Hexagonal Fe6GaSn from first principles

The starting structure is that of Fe3Sn (P6_3/mmc), with 1/2 of the Sn replaced by Ga in one ordered arrangement.

We optimised the atoms and lattice with plane-wave PBEsol in VASP, keeping the symmetry. We then ran SCAN (VASP) on the result.

Computing times, on virtual CPUs of a shared server
Method | k-points | One run
PBEsol (VASP) | 9×9×10 | 3.7 min on 2 CPUs
SCAN (VASP) | 9×9×10 | 5.3 min on 6 CPUs
One run is the wall time to compute the 8-atom cell from scratch, at fixed geometry with those k-points, plus any analysis of its bands, orbitals and charges, which differs between methods.

The density of states is a broadened average over interpolated bands, and can be 20% or more from the value at the Fermi level itself. The spins were started parallel.

The crystal is hexagonal (P-6m2). Its primitive cell in JSON:
{"lattice_angstrom": [[5.2257, 0.0, 0.0], [-2.6129, 4.5256, 0.0], [0.0, 0.0, 4.1841]], "species": ["Fe", "Fe", "Fe", "Fe", "Fe", "Fe", "Ga", "Sn"], "fractional": [[0.1592, 0.3185, 0.0], [0.6815, 0.8408, 0.0], [0.1592, 0.8408, 0.0], [0.847, 0.6941, 0.5], [0.3059, 0.153, 0.5], [0.847, 0.153, 0.5], [0.3333, 0.6667, 0.5], [0.6667, 0.3333, 0.0]]}

Property | PBEsol | SCAN
Formation energy (eV/atom) | −0.048 | n/a
Spin moment per atom (μB) | 1.60 | 1.83
Volume per atom (Å³) | 12.37 | n/a
Density of states at E_F (states/eV per atom) | 0.54 | 0.58

It has no band gap in PBEsol, and the states at the Fermi level are mainly Fe d.